Relaxed structures: Ag2H2OSe

Shear strain was applied to Ag2H2OSe between [010] and [100]. The strain is the decrease of the right angle between them, in hundredths of a radian. Indices refer to the conventional cell of the ordered crystal (Pm). Only the atoms relaxed in the strained cells.

Ag2H2OSe (Pm), +1.5% shear strain between [010] and [100], relaxed in PBEsol (VASP):
6
Lattice="0.0315 4.204 -0.0005 4.2065 0.0315 0 -0.0059 -0.7871 -4.9437" pbc="T T T"
O 0.023 0.716 -3.875
Ag 2.113 1.779 -3.859
H 0.022 0.316 -2.975
H 2.101 0.358 -2.221
Se 2.125 3.16 -1.617
Ag 4.209 4 -0.285

Ag2H2OSe (Pm), +3% shear strain between [010] and [100], relaxed in PBEsol (VASP):
6
Lattice="0.0631 4.204 -0.0005 4.2065 0.0631 0 -0.0118 -0.7871 -4.9437" pbc="T T T"
O 0.048 0.716 -3.877
Ag 2.124 1.794 -3.859
H 0.047 0.317 -2.976
H 2.103 0.373 -2.222
Se 2.142 3.176 -1.616
Ag 4.205 4.033 -0.283

Ag2H2OSe (Pm), +4.5% shear strain between [010] and [100], relaxed in PBEsol (VASP):
6
Lattice="0.0946 4.204 -0.0005 4.2065 0.0946 0 -0.0177 -0.7871 -4.9437" pbc="T T T"
O 0.073 0.715 -3.878
Ag 2.134 1.809 -3.859
H 0.071 0.317 -2.978
H 2.104 0.387 -2.221
Se 2.162 3.19 -1.615
Ag 4.204 4.069 -0.281
